Relaxed structures: Ga2PAs

In Ga2PAs, every P atom was replaced by N or Bi. Each began in the structure of Ga2PAs, and the atoms and the lattice relaxed within its symmetry.

Ga2PAs (P-4m2), relaxed in AM05 (ABINIT):
{"group": "P-4m2", "cell": {"a": 3.928, "c": 5.559}, "sites": [["As", "1a", 0, 0, 0], ["Ga", "2g", 0, 0.5, 0.2588], ["P", "1c", 0.5, 0.5, 0.5]]}

Ga2PAs (P-4m2), relaxed in rMS-RPBEl (VASP):
{"group": "P-4m2", "cell": {"a": 3.956, "c": 5.616}, "sites": [["As", "1a", 0, 0, 0], ["Ga", "2g", 0, 0.5, 0.2584], ["P", "1c", 0.5, 0.5, 0.5]]}

Ga2NAs (P-4m2), relaxed in r2SCAN (VASP):
{"group": "P-4m2", "cell": {"a": 3.61, "c": 5.065}, "sites": [["As", "1a", 0, 0, 0], ["Ga", "2g", 0, 0.5, 0.3012], ["N", "1c", 0.5, 0.5, 0.5]]}

Ga2BiAs (P-4m2), relaxed in AM05 (ABINIT):
{"group": "P-4m2", "cell": {"a": 4.24, "c": 6.041}, "sites": [["As", "1a", 0, 0, 0], ["Bi", "1c", 0.5, 0.5, 0.5], ["Ga", "2g", 0, 0.5, 0.2253]]}

Ga2BiAs (P-4m2), relaxed in rMS-RPBEl (VASP):
{"group": "P-4m2", "cell": {"a": 4.266, "c": 6.122}, "sites": [["As", "1a", 0, 0, 0], ["Bi", "1c", 0.5, 0.5, 0.5], ["Ga", "2g", 0, 0.5, 0.2266]]}
